Relaxed structures: TaWS4

In a sheet of TaWS4, every S atom was replaced by Se or Te. Each began in the structure of TaWS4, and the atoms and the in-plane lattice relaxed within its symmetry.

A sheet of TaWSe4, held on the lattice of TaWS4, relaxed in PBEsol (GPAW):
6
Lattice="3.232 0 0 0 5.6137 0 0 0 16.1489" pbc="T T F"
Se 1.616 0.924 6.313
Se 0 3.76 6.394
Ta 0 1.82 8.075
W 1.616 4.729 8.075
Se 1.616 0.924 9.837
Se 0 3.76 9.757
